Relaxed structures: In2GaSb3

In In2GaSb3, one Ga atom in 4 was replaced by Al or Cd. All runs used one cell of 24 atoms, in which the atoms and the lattice relaxed.

Al substituting for Ga in In2GaSb3 (P21), 1 in 4, relaxed in r2SCAN:
24
Lattice="-4.5172 -0.0003 -7.4549 -4.5171 -0.001 7.4549 2.2603 11.7576 -0.0005" pbc="T T T"
Sb -4.516 1.413 -6.49
In -4.521 1.287 -3.639
In -2.258 5.232 -3.639
Ga -4.517 9.155 -3.642
Sb -2.267 10.346 -2.764
Sb -4.517 6.658 -2.749
Sb -6.774 2.614 -2.581
Sb -2.26 2.607 -2.583
Ga -6.773 2.604 0.092
Ga -2.258 2.603 0.09
In -4.516 6.52 0.078
In 0.002 6.516 0.091
In -6.772 10.472 0.084
In -2.26 10.472 0.084
Sb -4.515 1.411 0.966
Sb -6.771 5.099 0.986
Sb -2.26 5.099 0.985
Sb -4.516 9.144 1.137
Sb 0.002 9.147 1.14
In -4.513 1.289 3.817
In -2.259 5.236 3.814
Al -4.517 9.153 3.818
Sb -4.518 6.65 4.718
Sb -2.25 10.347 4.691

Al substituting for Ga in In2GaSb3 (P21), 1 in 4, relaxed in PBEsol:
24
Lattice="-4.4934 -0.0007 -7.4251 -4.4934 -0.0013 7.4251 2.2492 11.7134 -0.0005" pbc="T T T"
Sb -4.491 1.407 -6.464
In -4.496 1.277 -3.629
In -2.246 5.205 -3.624
Ga -4.493 9.119 -3.63
Sb -2.257 10.309 -2.751
Sb -4.493 6.632 -2.736
Sb -6.738 2.601 -2.572
Sb -2.248 2.594 -2.573
Ga -6.737 2.592 0.091
Ga -2.245 2.593 0.09
In -4.492 6.502 0.078
In 0.003 6.496 0.094
In -6.736 10.438 0.081
In -2.246 10.437 0.081
Sb -4.491 1.405 0.962
Sb -6.733 5.079 0.985
Sb -2.248 5.08 0.983
Sb -4.492 9.112 1.131
Sb 0.003 9.115 1.133
In -4.489 1.28 3.797
In -2.247 5.21 3.798
Al -4.493 9.12 3.805
Sb -4.494 6.622 4.703
Sb -2.236 10.31 4.674

Cd substituting for Ga in In2GaSb3 (P21), 1 in 4, relaxed in r2SCAN:
24
Lattice="-4.5172 0.0038 -7.5133 -4.518 -0.0036 7.5138 2.2585 11.7919 -0.006" pbc="T T T"
Sb -4.517 1.417 -6.528
In -4.55 1.287 -3.671
In -2.239 5.201 -3.653
Ga -4.517 9.229 -3.695
Sb -4.515 6.684 -2.842
Sb -2.326 10.42 -2.775
Sb -2.272 2.576 -2.59
Sb -6.759 2.653 -2.57
In -4.519 6.554 -0.013
In -6.736 10.508 0.041
In -2.296 10.506 0.046
Ga -6.771 2.622 0.114
Ga -2.26 2.61 0.094
In 0.001 6.513 0.139
Sb -4.515 1.409 0.994
Sb -6.742 5.119 1.02
Sb -2.295 5.111 1.006
Sb -4.518 9.142 1.072
Sb 0.001 9.193 1.125
In -2.291 5.246 3.843
Cd -4.515 9.178 3.843
In -4.482 1.311 3.857
Sb -2.188 10.43 4.732
Sb -4.532 6.585 4.841

Cd substituting for Ga in In2GaSb3 (P21), 1 in 4, relaxed in PBEsol:
24
Lattice="-4.4892 0.0042 -7.474 -4.4901 -0.0022 7.4744 2.2423 11.7198 -0.0052" pbc="T T T"
Sb -4.489 1.405 -6.493
In -4.524 1.279 -3.655
Ga -4.491 9.18 -3.679
In -2.221 5.169 -3.634
Sb -4.489 6.645 -2.837
Sb -2.306 10.354 -2.76
Sb -6.717 2.64 -2.556
Sb -2.259 2.56 -2.579
In -4.491 6.519 -0.025
In -6.693 10.443 0.039
In -2.287 10.441 0.046
Ga -6.729 2.603 0.115
Ga -2.246 2.591 0.093
In 0 6.473 0.149
Sb -4.486 1.397 0.99
Sb -6.694 5.09 1.017
Sb -2.288 5.081 1.002
Sb -4.492 9.084 1.081
Sb 0 9.14 1.117
In -4.454 1.305 3.835
In -2.286 5.217 3.823
Cd -4.489 9.125 3.827
Sb -2.184 10.365 4.707
Sb -4.507 6.559 4.825
